Relaxed structures: Y2InGaO6

A uniaxial stress strained Y2InGaO6 along [11-20]. Positive strain is tensile. Indices refer to the conventional cell of the ordered crystal (P-6m2). The atoms and the rest of the lattice relaxed, so that the only stress is the imposed one.

Y2InGaO6 (P-6m2), -1% uniaxial strain along [11-20], relaxed in PBEsol:
{"group": "Amm2", "cell": {"a": 11.849, "b": 3.552, "c": 6.235}, "sites": [["Ga", "2a", 0, 0, 0.6652], ["In", "2b", 0.5, 0, 0.3337], ["O", "2a", 0, 0, 0.9983], ["O", "2b", 0.5, 0, 0.0025], ["O", "4c", 0.157, 0, 0.6678], ["O", "4c", 0.3206, 0, 0.3326], ["Y", "4c", 0.2368, 0, 0.9998]]}

Y2InGaO6 (P-6m2), +1% uniaxial strain along [11-20], relaxed in PBEsol:
{"group": "Amm2", "cell": {"a": 11.757, "b": 3.624, "c": 6.196}, "sites": [["Ga", "2a", 0, 0, 0.3318], ["In", "2b", 0.5, 0, 0.6671], ["O", "2a", 0, 0, 0.9983], ["O", "2b", 0.5, 0, 0.0025], ["O", "4c", 0.1576, 0, 0.3344], ["O", "4c", 0.3198, 0, 0.6659], ["Y", "4c", 0.2366, 0, 0.9998]]}

Y2InGaO6 (P-6m2), +2% uniaxial strain along [11-20], relaxed in PBEsol:
{"group": "Amm2", "cell": {"a": 11.711, "b": 3.66, "c": 6.177}, "sites": [["Ga", "2a", 0, 0, 0.3302], ["In", "2b", 0.5, 0, 0.6675], ["O", "2a", 0, 0, 0.9966], ["O", "2b", 0.5, 0, 0.0051], ["O", "4c", 0.1579, 0, 0.3355], ["O", "4c", 0.3194, 0, 0.6652], ["Y", "4c", 0.2365, 0, 0.9996]]}

Y2InGaO6 (P-6m2), +2% uniaxial strain along [11-20], other dimensions held, relaxed in PBEsol:
{"group": "Amm2", "cell": {"a": 11.803, "b": 3.66, "c": 6.215}, "sites": [["Ga", "2a", 0, 0, 0.3308], ["In", "2b", 0.5, 0, 0.6674], ["O", "2a", 0, 0, 0.9975], ["O", "2b", 0.5, 0, 0.0039], ["O", "4c", 0.1574, 0, 0.3349], ["O", "4c", 0.3196, 0, 0.6657], ["Y", "4c", 0.2363, 0, 0.9997]]}
